Trigonal CsLiSnF6 from first principles

This crystal was derived from CsLiTiF6 (P312) by replacing Ti by Sn.

Method
r2SCAN: meta-GGA DFT (our DFT code), gave the structure
HSE06: hybrid DFT (VASP), at the r2SCAN geometry
PBEsol: plane-wave DFT (our DFT code), relaxed for itself

Computing times, on virtual CPUs of a shared AMD EPYC server
Method | k-points | One run
r2SCAN (our DFT code) | 5×5×4 | 36 s on 1 CPU
PBEsol (our DFT code) | 5×5×4 | 22 s on 1 CPU
MS2 (GPAW) | 5×5×4 | not given
MVS (VASP) | 5×5×4 | not given
DSH (VASP) | 3×3×2 | not given
HSE06 (VASP) | 3×3×2 | not given
HSE06+BSE (VASP) | 4×4×3 | not given
One run is the wall time to compute the 9-atom cell from scratch, at fixed geometry with those k-points, plus any analysis of its bands, orbitals and charges, which differs between methods. One run of DSH (VASP) leaves out the run for its permittivity. The time of a method with +BSE in its name includes its semilocal bands and screening, but not the run whose gap it borrows.

Properties
Property | r2SCAN | HSE06 | PBEsol
Band gap (eV) | 6.48 | 7.79 | 5.51
Formation energy (eV/atom) | −2.976 | n/a | −2.763
Volume per atom (Å³) | 18.25 | n/a | 18.30
Mean static permittivity | 5.2 | n/a | 5.5
Bulk modulus (GPa) | n/a | n/a | 24
Harmonic-mean electron mass (m_e) | 0.725 | n/a | 0.763

In r2SCAN the gap is indirect; the valence edge is mainly F p; the conduction edge is mainly Cs s and Sn s. The hybrid DSH in the program VASP disagrees on the band gap, giving 12.10 eV. LDA in the program Quantum ESPRESSO disagrees on the volume per atom, giving 16.85 Å³. Excitons were added by the Bethe-Salpeter equation (HSE06+BSE, in VASP), on PBEsol bands moved rigidly to the gap of HSE06. In tests, such excitons' binding energies lay up to 35% above those of published calculations. The ions are held still. In a polar crystal their screening weakens the real binding, at times severalfold if it is well under 1 eV. The equation's k-mesh and limited bands can put its refractive index 5% off, or 10% near the absorption edge. HSE06's gap is often 1 to 3 eV too narrow in a wide-gap crystal, and about 1 eV in a thin film, which puts the excitons too low by as much, and an index up to 15% too high. In HSE06+BSE, the lowest direct exciton's binding energy is 3.06 eV, the lowest bright exciton's energy is 5.47 eV and the mean refractive index at 589 nm is 1.50. The binding energy counts from the smallest direct gap, and that exciton is dark or weak.

Stability
At 0 K, r2SCAN finds no imaginary vibration at the zone centre.

Structure
The crystal is trigonal (P312). Its primitive cell in fractional coordinates:
a, b, c = 5.37, 5.37, 6.577 Å; α, β, γ = 90°, 90°, 120°
Li 0.3333 0.6667 0.5
F 0.3871 0.0105 0.3298
F 0.9895 0.3767 0.3298
F 0.6233 0.6129 0.3298
F 0.9895 0.6129 0.6702
F 0.6233 0.0105 0.6702
F 0.3871 0.3767 0.6702
Sn 0.6667 0.3333 0.5
Cs 0 0 0

Cs has 6 F at 2.99 Å; Li has 6 F at 2.05 Å; Sn has 6 F at 1.98 Å.